Relaxed structures from a DFT study of Sb on B's site in BAs (F-43m)

They can include metastable forms, forms that only their symmetry keeps from distorting, and reference structures, such as a clean host or a free molecule. Many lattices were held, and may come from another functional.

A supercell with the defect (32 As, 31 B and 1 Sb atoms, charge +1, net moment 1 μB), relaxed in r2SCAN:
64
Lattice="0 9.573 0 -9.573 0 0 0 0 9.573" pbc="T T T"
Sb 0 0 -0.001
B -2.45 2.45 0.009
B -7.123 7.123 0.009
As -3.596 1.197 1.196
As -5.953 3.619 1.198
As -1.197 3.596 1.196
As -8.375 5.976 1.196
As -3.619 5.954 1.198
As -5.976 8.375 1.196
As -8.139 1.434 1.433
As -1.434 8.139 1.433
B -2.45 0.009 2.449
B -4.782 2.396 2.395
B -0.009 2.45 2.449
B -7.177 4.79 2.395
B -2.396 4.782 2.395
B -9.563 7.123 2.449
B -4.79 7.177 2.395
B -7.123 9.563 2.449
As -5.953 1.198 3.618
As -1.197 1.197 3.596
As -8.374 3.619 3.618
As -3.589 3.589 3.588
As -5.984 5.984 3.588
As -1.198 5.954 3.618
As -8.375 8.375 3.596
As -3.619 8.374 3.618
B -4.786 0 4.785
B 0 0 4.786
B -7.177 2.396 4.789
B -2.396 2.396 4.781
B -4.786 4.786 4.785
B 0 4.786 4.785
B -7.177 7.177 4.781
B -2.396 7.177 4.789
As -8.375 1.197 5.975
As -3.619 1.198 5.953
As -5.984 3.589 5.983
As -1.198 3.619 5.953
As -8.374 5.954 5.953
As -3.589 5.984 5.983
As -5.954 8.374 5.953
As -1.197 8.375 5.975
B -7.123 0.009 7.122
B -9.563 2.45 7.122
B -0.009 7.123 7.122
B -2.45 9.563 7.122
B -4.79 2.396 7.176
B -7.177 4.782 7.176
B -2.396 4.79 7.176
B -4.782 7.177 7.176
As -1.434 1.434 8.138
As -8.139 8.139 8.138
As -5.976 1.197 8.375
As -8.375 3.596 8.375
As -3.619 3.619 8.373
As -5.954 5.954 8.373
As -1.197 5.976 8.375
As -3.596 8.375 8.375
B -4.786 0 9.572
B -7.123 2.45 9.562
B -4.786 4.786 9.572
B 0 4.786 9.572
B -2.449 7.123 9.562

A supercell with the defect (108 As, 107 B and 1 Sb atoms, charge +1, net moment 1 μB), relaxed in r2SCAN:
216
Lattice="0 14.3596 0 -14.3596 0 0 0 0 14.3596" pbc="T T T"
B -4.797 0 -0.001
B -7.18 2.396 0
B -2.467 2.464 0.008
B -4.816 4.817 0.003
B -0.001 4.795 0.001
B -11.963 7.179 0
B -7.178 7.181 -0.001
B -2.396 7.179 -0.001
B -9.542 9.542 0.003
B 0.001 9.562 -0.001
B -11.895 11.892 0.008
B -7.179 11.962 -0.001
B -9.563 14.357 0.001
As -8.371 1.198 1.2
As -3.607 1.199 1.197
As -10.722 3.637 1.204
As -5.99 3.595 1.198
As -1.2 3.604 1.2
As -13.161 5.988 1.2
As -8.364 5.994 1.199
As -3.596 5.989 1.199
As -10.763 8.369 1.198
As -5.992 8.367 1.198
As -1.199 8.37 1.199
As -3.631 10.728 1.2
As -13.159 10.752 1.197
As -8.37 10.763 1.199
As -10.755 13.159 1.2
As -5.989 13.16 1.199
As -1.407 12.952 1.407
As -12.909 1.449 1.468
B -7.179 0 2.396
B -9.557 2.399 2.4
B -4.793 2.398 2.398
B -11.96 4.802 2.4
B -7.178 4.791 2.397
B -2.398 4.794 2.398
B -9.568 7.181 2.397
B -4.789 7.18 2.396
B 0.001 7.179 2.396
B -11.96 9.565 2.398
B -7.179 9.569 2.396
B -2.397 9.561 2.397
B -9.565 11.961 2.398
B -4.798 11.962 2.397
B -2.451 0.012 2.451
B -0.008 2.464 2.467
B -14.347 11.908 2.451
B -11.895 14.35 2.467
As -10.719 1.2 3.641
As -5.989 1.198 3.595
As -1.197 1.199 3.607
As -13.159 3.64 3.641
As -8.369 3.595 3.597
As -3.592 3.592 3.592
As -10.764 5.99 3.597
As -5.983 5.983 3.593
As -1.199 5.989 3.596
As -13.161 8.37 3.595
As -8.375 8.376 3.593
As -3.595 8.371 3.595
As -1.2 10.728 3.631
As -10.767 10.767 3.592
As -5.988 10.764 3.595
As -13.159 13.161 3.607
As -8.37 13.16 3.596
As -3.631 13.159 3.631
B -4.809 0.005 4.809
B 0.001 0 4.797
B -11.96 2.399 4.802
B -7.178 2.396 4.791
B -2.398 2.398 4.793
B -9.571 4.788 4.789
B -4.788 4.788 4.788
B -0.003 4.817 4.816
B -11.962 7.18 4.791
B -7.179 7.179 4.788
B -2.396 7.18 4.789
B -14.354 9.55 4.809
B -9.57 9.571 4.788
B -4.787 9.571 4.787
B -11.96 11.961 4.793
B -7.179 11.963 4.789
B -2.397 11.962 4.798
B -9.542 14.355 4.816
As -13.16 1.199 5.99
As -8.364 1.197 5.996
As -3.595 1.198 5.989
As -10.764 3.595 5.992
As -5.984 3.592 5.984
As -1.198 3.595 5.99
As -13.161 5.994 5.996
As -8.375 5.984 5.985
As -3.593 5.983 5.983
As -10.766 8.375 5.984
As -5.984 8.374 5.984
As -1.198 8.367 5.992
As -13.161 10.763 5.989
As -8.375 10.766 5.983
As -3.595 10.764 5.988
As -10.763 13.16 5.99
As -5.992 13.16 5.992
As -1.199 13.16 5.989
B -11.963 -0.001 7.18
B -7.178 0 7.178
B -2.396 0 7.179
B -9.569 2.396 7.182
B -4.791 2.396 7.178
B 0 2.396 7.18
B -11.963 4.79 7.182
B -7.18 4.787 7.18
B -2.397 4.791 7.178
B -9.571 7.179 7.18
B -4.788 7.179 7.179
B 0.001 7.181 7.178
B -11.962 9.567 7.178
B -7.179 9.571 7.179
B -2.396 9.569 7.179
B -9.568 11.962 7.178
B -4.789 11.963 7.179
B 0.001 11.962 7.179
As -10.765 1.197 8.372
As -5.996 1.197 8.364
As -1.2 1.198 8.371
As -13.162 3.594 8.372
As -8.377 3.592 8.377
As -3.597 3.595 8.369
As -10.767 5.982 8.377
As -5.985 5.984 8.375
As -1.199 5.994 8.364
As -13.161 8.363 8.364
As -8.375 8.374 8.375
As -3.593 8.376 8.375
As -10.764 10.762 8.369
As -5.983 10.766 8.375
As -1.199 10.763 8.37
As -13.161 13.159 8.371
As -8.364 13.159 8.364
As -3.596 13.16 8.37
B -9.546 0.002 9.546
B -14.356 4.813 9.546
B -0.003 9.542 9.542
B -4.816 14.355 9.542
B -11.963 2.395 9.57
B -7.182 2.396 9.569
B -2.4 2.399 9.557
B -9.572 4.786 9.572
B -4.789 4.788 9.571
B -11.963 7.177 9.569
B -7.18 7.179 9.571
B -2.397 7.181 9.568
B -9.57 9.57 9.571
B -4.788 9.571 9.57
B -11.96 11.959 9.557
B -7.178 11.962 9.568
B -2.398 11.961 9.565
B -0.001 14.357 9.563
As -3.641 1.2 10.719
As -1.204 3.637 10.722
As -13.159 10.718 10.719
As -10.722 13.155 10.722
As -13.165 1.194 10.76
As -8.372 1.197 10.765
As -10.77 3.589 10.77
As -5.992 3.595 10.764
As -13.162 5.986 10.765
As -8.377 5.982 10.767
As -3.597 5.99 10.764
As -10.764 8.367 10.764
As -5.984 8.375 10.766
As -1.198 8.369 10.763
As -8.369 10.762 10.764
As -3.592 10.767 10.767
As -5.99 13.16 10.763
As -1.2 13.159 10.755
B -11.901 0.002 11.901
B -14.357 2.458 11.901
B -0.008 11.892 11.895
B -2.467 14.35 11.895
B -7.18 -0.001 11.963
B -9.57 2.395 11.963
B -4.802 2.399 11.96
B -11.963 4.789 11.963
B -7.182 4.79 11.963
B -2.4 4.802 11.96
B -9.569 7.177 11.963
B -4.791 7.18 11.962
B 0 7.179 11.963
B -11.959 9.557 11.96
B -7.178 9.567 11.962
B -2.398 9.565 11.96
B -9.557 11.959 11.96
B -4.793 11.961 11.96
As -1.468 1.449 12.909
As -12.91 12.891 12.91
As -10.76 1.194 13.165
As -5.99 1.199 13.16
As -13.165 3.599 13.165
As -8.372 3.594 13.162
As -3.641 3.64 13.159
As -10.765 5.986 13.162
As -5.996 5.994 13.161
As -1.2 5.988 13.161
As -13.16 8.369 13.16
As -8.364 8.363 13.161
As -3.595 8.37 13.161
As -10.719 10.718 13.159
As -5.989 10.763 13.161
As -1.197 10.751 13.159
As -8.371 13.159 13.161
As -3.607 13.161 13.159
Sb -14.326 0.033 14.326
B -2.451 11.908 14.347
B -11.901 2.458 14.357
B -9.546 4.813 14.356
B -4.809 9.55 14.354

A supercell with the defect (32 As, 31 B and 1 Sb atoms, charge +1, net moment 1 μB), relaxed in HSE06 with r2SCAN's correction to the forces for the k-mesh:
64
Lattice="0 9.5368 0 -9.5368 0 0 0 0 9.5368" pbc="T T T"
B -2.439 2.439 0.009
B -7.094 7.095 0.009
As -3.583 1.19 1.193
As -5.931 3.603 1.195
As -1.193 3.581 1.193
As -3.603 5.931 1.194
As -8.344 5.95 1.193
As -5.953 8.341 1.193
As -8.109 1.425 1.431
As -1.416 8.117 1.416
B -2.435 0.01 2.435
B -4.763 2.386 2.385
B -0.009 2.439 2.439
B -7.147 4.771 2.385
B -2.384 4.765 2.384
B -9.523 7.099 2.435
B -4.769 7.149 2.384
B -7.094 9.525 2.439
As -5.931 1.192 3.605
As -1.193 1.19 3.583
As -8.342 3.602 3.605
As -3.575 3.574 3.575
As -1.194 5.931 3.603
As -5.961 5.959 3.575
As -8.344 8.342 3.583
As -3.603 8.34 3.603
B -9.535 0 4.766
B -7.148 2.386 4.771
B -2.385 2.386 4.763
B -9.535 4.768 4.765
B -4.766 4.768 4.766
B -7.148 7.149 4.763
B -2.384 7.149 4.769
B -4.765 9.536 4.765
As -3.605 1.192 5.931
As -1.195 3.603 5.931
As -8.342 5.929 5.931
As -5.931 8.339 5.931
As -8.344 1.19 5.955
As -5.961 3.573 5.961
As -3.575 5.959 5.961
As -1.193 8.341 5.953
B -7.095 0.009 7.095
B -9.525 2.439 7.095
B -4.771 2.386 7.148
B -7.148 4.763 7.148
B -2.385 4.771 7.147
B -4.763 7.149 7.148
B -0.009 7.095 7.094
B -2.439 9.525 7.094
As -1.431 1.425 8.109
As -8.108 8.102 8.108
As -5.955 1.189 8.345
As -8.345 3.579 8.345
As -3.605 3.602 8.342
As -5.931 5.929 8.342
As -1.192 5.95 8.344
As -3.583 8.342 8.344
Sb -9.524 0.008 9.524
B -4.766 0 9.535
B -7.095 2.439 9.525
B -9.535 4.768 9.535
B -4.765 4.769 9.535
B -2.435 7.099 9.523

A supercell with the defect (32 As, 31 B and 1 Sb atoms, charge +1, net moment 1 μB), relaxed in PBEsol with r2SCAN's correction to the forces for the k-mesh:
64
Lattice="0 9.5552 0 -9.5552 0 0 0 0 9.5552" pbc="T T T"
B -2.439 2.444 0.008
B -7.108 7.114 0.008
Sb -0.023 9.529 0.024
As -3.588 1.194 1.193
As -5.944 3.608 1.196
As -1.193 3.589 1.193
As -3.616 5.936 1.196
As -8.359 5.965 1.193
As -5.964 8.359 1.193
As -8.122 1.43 1.421
As -1.464 8.088 1.464
B -2.447 0.014 2.448
B -4.77 2.391 2.387
B -0.008 2.444 2.439
B -7.162 4.782 2.387
B -2.388 4.774 2.388
B -9.538 7.105 2.448
B -4.779 7.164 2.388
B -7.108 9.544 2.439
As -5.942 1.196 3.61
As -1.193 1.194 3.588
As -8.356 3.61 3.61
As -3.581 3.58 3.581
As -1.196 5.936 3.616
As -5.972 5.972 3.581
As -8.359 8.359 3.588
As -3.616 8.356 3.616
B -9.551 0.001 4.774
B -4.778 0.001 4.778
B -7.159 2.393 4.775
B -2.387 2.391 4.77
B -9.551 4.775 4.778
B -4.773 4.779 4.773
B -7.162 7.165 4.77
B -2.388 7.164 4.779
As -3.61 1.196 5.942
As -1.196 3.608 5.944
As -8.356 5.942 5.942
As -5.944 8.356 5.944
As -8.357 1.195 5.961
As -5.97 3.582 5.97
As -3.581 5.971 5.972
As -1.193 8.359 5.964
B -7.107 0.018 7.107
B -9.535 2.445 7.107
B -0.008 7.114 7.108
B -2.439 9.544 7.108
B -4.775 2.393 7.159
B -7.159 4.777 7.159
B -2.387 4.782 7.162
B -4.77 7.165 7.162
As -1.421 1.43 8.123
As -8.122 8.132 8.122
As -5.961 1.195 8.357
As -8.357 3.591 8.357
As -3.61 3.61 8.356
As -5.942 5.942 8.356
As -1.193 5.965 8.359
As -3.588 8.359 8.359
B -7.107 2.445 9.535
B -2.447 7.105 9.538
B -4.773 0.001 9.551
B -9.551 4.779 9.551
B -4.778 4.775 9.551
